Mo4IrRhCo2 (P4/nmm)

Mo4IrRhCo2 was built from Mo2RhCo (I4/mmm) by making a 2 + 2 superlattice of Rh and Ir (001) planes.

How was it computed?
We optimised the atoms and lattice with plane-wave r2SCAN in our DFT code, keeping the symmetry. For comparison we relaxed it with the hybrid HSE06 (our DFT code) and PBEsol (our DFT code).

Computing times, on virtual CPUs of a shared AMD EPYC server
Method | k-points | One run
r2SCAN (our DFT code) | 8×8×2 | 1.8 min on 1 CPU
r2SCAN (VASP) | 8×8×2 | not given
PBEsol (our DFT code) | 8×8×2 | 55 s on 1 CPU
r2SCAN+rVV10 (our DFT code) | 8×8×2 | 55 s on 1 CPU
HSE06 (our DFT code) | 8×8×2 | 81 s on 8 CPUs
One run is the wall time to compute the 16-atom cell from scratch, at fixed geometry with those k-points, plus any analysis of its bands, orbitals and charges, which differs between methods.

The properties listed below are for a state with no moment on Co. HSE06 tends to make a metal's bands too wide and its moments too large, so a GGA is often nearer to measurement. The density of states is a broadened average over interpolated bands, and can be 20% or more from the value at the Fermi level itself.

Where are the atoms?
The crystal is tetragonal (P4/nmm). Its primitive cell in fractional coordinates:
a, b, c = 3.783, 3.783, 15.309 Å; α, β, γ = 90°, 90°, 90°
Co 0 0 0.9992
Co 0 0 0.5008
Co 0.5 0.5 0.2508
Co 0.5 0.5 0.7492
Mo 0 0.5 0.125
Mo 0 0.5 0.625
Mo 0.5 0 0.3756
Mo 0.5 0 0.8744
Mo 0.5 0 0.125
Mo 0.5 0 0.625
Mo 0 0.5 0.3756
Mo 0 0.5 0.8744
Ir 0.5 0.5 0.9999
Ir 0 0 0.2501
Rh 0.5 0.5 0.5001
Rh 0 0 0.7499

What does the calculation predict?
Formation energy (eV/atom): r2SCAN gives −0.032, HSE06 gives 0.092, PBEsol gives −0.120
Volume per atom (Å³): r2SCAN gives 13.70, HSE06 gives 13.48, PBEsol gives 13.50
Bulk modulus (GPa): PBEsol gives 299
Density of states within 0.4 eV of E_F (states/eV per atom): r2SCAN gives 0.64, HSE06 gives 0.44, PBEsol gives 0.72
Shear modulus (GPa): PBEsol gives 144
Debye temperature from elasticity (K): PBEsol gives 478

It has no band gap in r2SCAN, and the states at the Fermi level are mainly Mo d and Co d. It has none in HSE06 either.

What is known of its stability?
At 0 K, PBEsol finds no imaginary vibration at the zone centre.